Crystal record: Cs4CdBi2Cl12 (R-3m)

The starting structure is a calculated one from the Open Quantum Materials Database.

We optimised the atoms and lattice with plane-wave r2SCAN in VASP, keeping the symmetry. For comparison we relaxed it with the hybrid HSE06 (VASP) and PBEsol (GPAW).

Computing times, on virtual CPUs of a shared Intel Xeon server
Method | k-points | One run
r2SCAN (VASP) | 3×3×3 | not given
r2SCAN (GPAW) | 3×3×3 | 30 min on 8 CPUs
PBEsol (GPAW) | 3×3×3 | 4.2 min on 8 CPUs
MS0 (VASP) | 3×3×3 | not given
rSCAN (GPAW) | 3×3×3 | 33 min on 4 CPUs
HSE06 (VASP) | 2×2×2 | not given
B3LYP (VASP) | 2×2×2 | not given
One run is the wall time to compute the 19-atom cell from scratch, at fixed geometry with those k-points, plus any analysis of its bands, orbitals and charges, which differs between methods. Semilocal runs correct the energies, forces and stresses of HSE06 (VASP) for a coarse k-mesh, and a single run's time leaves them out.

Spin-orbit coupling is left out of the properties listed below, though the crystal holds Bi. The HSE06 k-mesh is coarse, which can put its gap about 0.05 eV off.

{"space_group": "R-3m (No. 166, hexagonal axes)", "abc_angstrom": [7.627, 7.627, 37.396], "angles": [90, 90, 120], "sites": [["Cl", "18h", 0.3234, 0.1617, 0.0404], ["Cl", "18h", 0.5036, 0.0071, 0.125], ["Cd", "3a", 0, 0, 0], ["Cs", "6c", 0, 0, 0.126], ["Cs", "6c", 0, 0, 0.3765], ["Bi", "6c", 0, 0, 0.2464]]}

Property | r2SCAN | HSE06 | PBEsol
Band gap (eV) | 3.39 | 3.97 | 2.78
Formation energy (eV/atom) | −1.731 | −1.573 | −1.555
Volume per atom (Å³) | 33.05 | 34.26 | 31.96
Harmonic-mean electron mass (m_e) | 0.584 | 0.595 | 0.535

In r2SCAN the gap is direct; the valence edge is mainly Cl p; the conduction edge is mainly Bi p and Cd s.

The measured lattice constant a is 7.588 Å at 298 K (Yang et al., 2020), while r2SCAN gives 7.627 Å. The measured lattice constant c is 37.24 Å at 298 K (Yang et al., 2020), while r2SCAN gives 37.396 Å. The measured volume per atom is 32.58 Å³ at 298 K (Yang et al., 2020), while r2SCAN gives 33.05 Å³. The measured optical gap is 3.2 eV (Gray et al., 2021; one of 2 reports; an optical onset is not the band gap), while HSE06 gives 3.97 eV.

At 0 K, the machine-learned potential PET-OMAD-S finds a vibration that is very soft or unstable.